Relaxed structures: Lu2CuGa8

In Lu2CuGa8, every Lu atom was replaced by Sc, Y or Dy. Each began in the structure of Lu2CuGa8, and the atoms and the lattice relaxed within its symmetry.

Lu2CuGa8 (P4/mmm), relaxed in r2SCAN (our DFT code):
{"group": "P4/mmm", "cell": {"a": 4.255, "c": 10.671}, "sites": [["Cu", "1a", 0, 0, 0], ["Ga", "2e", 0, 0.5, 0.5], ["Ga", "2h", 0.5, 0.5, 0.3017], ["Ga", "4i", 0, 0.5, 0.1241], ["Lu", "2g", 0, 0, 0.3113]]}

Sc2CuGa8 (P4/mmm), relaxed in PBE (VASP):
{"group": "P4/mmm", "cell": {"a": 4.246, "c": 10.631}, "sites": [["Cu", "1a", 0, 0, 0], ["Ga", "2e", 0, 0.5, 0.5], ["Ga", "2h", 0.5, 0.5, 0.3073], ["Ga", "4i", 0, 0.5, 0.1284], ["Sc", "2g", 0, 0, 0.3132]]}

Y2CuGa8 (P4/mmm), relaxed in PBE (VASP):
{"group": "P4/mmm", "cell": {"a": 4.35, "c": 11.012}, "sites": [["Cu", "1a", 0, 0, 0], ["Ga", "2e", 0, 0.5, 0.5], ["Ga", "2h", 0.5, 0.5, 0.3021], ["Ga", "4i", 0, 0.5, 0.1221], ["Y", "2g", 0, 0, 0.3097]]}

Sc2CuGa8 (P4/mmm), held on the lattice of Lu2CuGa8, relaxed in r2SCAN (our DFT code):
{"group": "P4/mmm", "cell": {"a": 4.254, "c": 10.672}, "sites": [["Cu", "1a", 0, 0, 0], ["Ga", "2e", 0, 0.5, 0.5], ["Ga", "2h", 0.5, 0.5, 0.3041], ["Ga", "4i", 0, 0.5, 0.127], ["Sc", "2g", 0, 0, 0.3128]]}

Sc2CuGa8 (P4/mmm), held on the lattice of Lu2CuGa8, relaxed in PBE (VASP):
{"group": "P4/mmm", "cell": {"a": 4.316, "c": 10.829}, "sites": [["Cu", "1a", 0, 0, 0], ["Ga", "2e", 0, 0.5, 0.5], ["Ga", "2h", 0.5, 0.5, 0.3063], ["Ga", "4i", 0, 0.5, 0.1279], ["Sc", "2g", 0, 0, 0.313]]}
